Relaxed structures: Cd6SSe2Te3

Biaxial strain was applied to Cd6SSe2Te3 in the (001) plane. Positive strain is tensile. Indices refer to the conventional cell of the ordered crystal (Cm). The atoms and the rest of the lattice relaxed, so that the only stress is the imposed one.

Cd6SSe2Te3 (Cm), -0.75% biaxial strain in the (001) plane, relaxed in PBE (Quantum ESPRESSO):
{"group": "Cm", "cell": {"a": 16.551, "b": 4.475, "c": 10.801, "beta": 105.48}, "sites": [["Cd", "2a", 0.0553, 0, 0.6182], ["Cd", "2a", 0.1126, 0, 0.241], ["Cd", "2a", 0.2136, 0.5, 0.9306], ["Cd", "2a", 0.2746, 0.5, 0.545], ["Cd", "2a", 0.3888, 0, 0.2906], ["Cd", "2a", 0.4572, 0, 0.8764], ["S", "2a", 0.0718, 0.5, 0.7534], ["Se", "2a", 0.1792, 0, 0.4941], ["Se", "2a", 0.4045, 0.5, 0.4376], ["Te", "2a", 0.0116, 0.5, 0.1517], ["Te", "2a", 0.2332, 0, 0.0973], ["Te", "2a", 0.3493, 0.5, 0.8125]]}

Cd6SSe2Te3 (Cm), -1.5% biaxial strain in the (001) plane, relaxed in PBE (Quantum ESPRESSO):
{"group": "Cm", "cell": {"a": 16.426, "b": 4.441, "c": 10.885, "beta": 105.36}, "sites": [["Cd", "2a", 0.0556, 0, 0.6193], ["Cd", "2a", 0.1126, 0, 0.2412], ["Cd", "2a", 0.2142, 0.5, 0.9315], ["Cd", "2a", 0.2746, 0.5, 0.5447], ["Cd", "2a", 0.389, 0, 0.2913], ["Cd", "2a", 0.4575, 0, 0.8771], ["S", "2a", 0.0724, 0.5, 0.7543], ["Se", "2a", 0.1782, 0, 0.4922], ["Se", "2a", 0.4051, 0.5, 0.4383], ["Te", "2a", 0.0106, 0.5, 0.15], ["Te", "2a", 0.2336, 0, 0.0979], ["Te", "2a", 0.3485, 0.5, 0.8103]]}

Cd6SSe2Te3 (Cm), -2.25% biaxial strain in the (001) plane, relaxed in PBE (Quantum ESPRESSO):
{"group": "Cm", "cell": {"a": 16.301, "b": 4.407, "c": 10.97, "beta": 105.23}, "sites": [["Cd", "2a", 0.0559, 0, 0.6204], ["Cd", "2a", 0.1125, 0, 0.2414], ["Cd", "2a", 0.2148, 0.5, 0.9323], ["Cd", "2a", 0.2746, 0.5, 0.5445], ["Cd", "2a", 0.3891, 0, 0.2919], ["Cd", "2a", 0.4578, 0, 0.8778], ["S", "2a", 0.073, 0.5, 0.7553], ["Se", "2a", 0.1771, 0, 0.4905], ["Se", "2a", 0.4058, 0.5, 0.439], ["Te", "2a", 0.0096, 0.5, 0.1483], ["Te", "2a", 0.2339, 0, 0.0986], ["Te", "2a", 0.3477, 0.5, 0.8082]]}

Cd6SSe2Te3 (Cm), -2.25% biaxial strain in the (001) plane, other dimensions held, relaxed in PBE (Quantum ESPRESSO):
{"group": "Cm", "cell": {"a": 16.301, "b": 4.407, "c": 10.699, "beta": 105.28}, "sites": [["Cd", "2a", 0.055, 0, 0.619], ["Cd", "2a", 0.1123, 0, 0.2423], ["Cd", "2a", 0.2142, 0.5, 0.9307], ["Cd", "2a", 0.2745, 0.5, 0.5443], ["Cd", "2a", 0.3882, 0, 0.2907], ["Cd", "2a", 0.4582, 0, 0.8766], ["S", "2a", 0.0726, 0.5, 0.753], ["Se", "2a", 0.1788, 0, 0.4944], ["Se", "2a", 0.4051, 0.5, 0.4378], ["Te", "2a", 0.0107, 0.5, 0.1505], ["Te", "2a", 0.2329, 0, 0.0976], ["Te", "2a", 0.3493, 0.5, 0.8114]]}
